Crystal record: ScCuTe2 (P-421m)

This crystal was built from YCuS2 (P-421m) by replacing Y by Sc, then replacing S by Te.

Method
Our DFT code relaxed the cell in r2SCAN, with our DFT code's soft PAW datasets, plane waves to 500 eV, Gaussian smearing of 0.02 eV. That geometry also served for G0W0@r2SCAN (VASP). A copy was also relaxed with PBEsol (our DFT code).

Computing times, on virtual CPUs of a shared AMD EPYC server
Method | k-points | One run
r2SCAN (our DFT code) | 4×4×6 | 47 s on 1 CPU
PBEsol (our DFT code) | 4×4×6 | 22 s on 1 CPU
r2SCAN+D3(BJ) (our DFT code) | 4×4×6 | 28 s on 1 CPU
RS-DDH (VASP) | 2×2×4 | not given
HSE06 (our DFT code) | 3×3×4 | 54 s on 2 CPUs
G0W0@r2SCAN (VASP) | 2×2×3 | not given
evGW0@r2SCAN (VASP) | 2×2×3 | not given
One run is the wall time to compute the 8-atom cell from scratch, at fixed geometry with those k-points, plus any analysis of its bands, orbitals and charges, which differs between methods. One run of RS-DDH (VASP) leaves out the run for its permittivity. Semilocal runs correct the energies, forces and stresses of HSE06 (our DFT code) for a coarse k-mesh, and a single run's time leaves them out.

The G0W0@r2SCAN gap is rough, as its basis and k-mesh aren't fully converged. Spin-orbit coupling is left out of the properties listed below, though the crystal holds Te.

Structure
The crystal is tetragonal (P-421m). Its primitive cell in JSON:
{"lattice_angstrom": [[6.6351, 0.0, 0.0], [0.0, 6.6351, 0.0], [0.0, 0.0, 4.5746]], "species": ["Te", "Te", "Te", "Te", "Cu", "Cu", "Sc", "Sc"], "fractional": [[0.2999, 0.2001, 0.7265], [0.2001, 0.7001, 0.2735], [0.7001, 0.7999, 0.7265], [0.7999, 0.2999, 0.2735], [0.0, 0.0, 0.0], [0.5, 0.5, 0.0], [0.5, 0.0, 0.2077], [0.0, 0.5, 0.7923]]}

Properties
Property | r2SCAN | G0W0@r2SCAN | PBEsol
Band gap (eV) | 0.54 | 0.98 | 0.28
Formation energy (eV/atom) | −0.880 | n/a | −0.736
Volume per atom (Å³) | 25.17 | n/a | 23.85
Bulk modulus (GPa) | n/a | n/a | 56

In r2SCAN the conduction edge is mainly Sc d. The self-consistent evGW0@r2SCAN in the program VASP gives a band gap of 1.08 eV. GAM in the program VASP disagrees on the formation energy, giving −0.373 eV/atom.

Stability
At 0 K, r2SCAN finds no imaginary vibration at the zone centre, though GAM in the program VASP finds a vibration that is very soft or unstable.